Relaxed structures: MoN

A uniaxial stress strained MoN along [0001]. Positive strain is tensile. The atoms and the rest of the lattice relaxed, so that the only stress is the imposed one.

MoN (P63/mmc), -2.4% uniaxial strain along [0001], relaxed in PBE (GPAW):
{"group": "P6_3/mmc", "cell": {"a": 2.877, "c": 5.537}, "sites": [["Mo", "2a", 0, 0, 0], ["N", "2d", "1/3", "2/3", 0.75]]}

MoN (P63/mmc), -1.2% uniaxial strain along [0001], relaxed in PBE (GPAW):
{"group": "P6_3/mmc", "cell": {"a": 2.867, "c": 5.605}, "sites": [["Mo", "2a", 0, 0, 0], ["N", "2d", "1/3", "2/3", 0.75]]}

MoN (P63/mmc), +1.2% uniaxial strain along [0001], relaxed in PBE (GPAW):
{"group": "P6_3/mmc", "cell": {"a": 2.847, "c": 5.741}, "sites": [["Mo", "2a", 0, 0, 0], ["N", "2d", "1/3", "2/3", 0.75]]}

MoN (P63/mmc), +2.4% uniaxial strain along [0001], relaxed in PBE (GPAW):
{"group": "P6_3/mmc", "cell": {"a": 2.838, "c": 5.809}, "sites": [["Mo", "2a", 0, 0, 0], ["N", "2d", "1/3", "2/3", 0.75]]}

MoN (P63/mmc), +2.4% uniaxial strain along [0001], other dimensions held, relaxed in PBE (GPAW):
{"group": "P6_3/mmc", "cell": {"a": 2.857, "c": 5.809}, "sites": [["Mo", "2a", 0, 0, 0], ["N", "2d", "1/3", "2/3", 0.75]]}
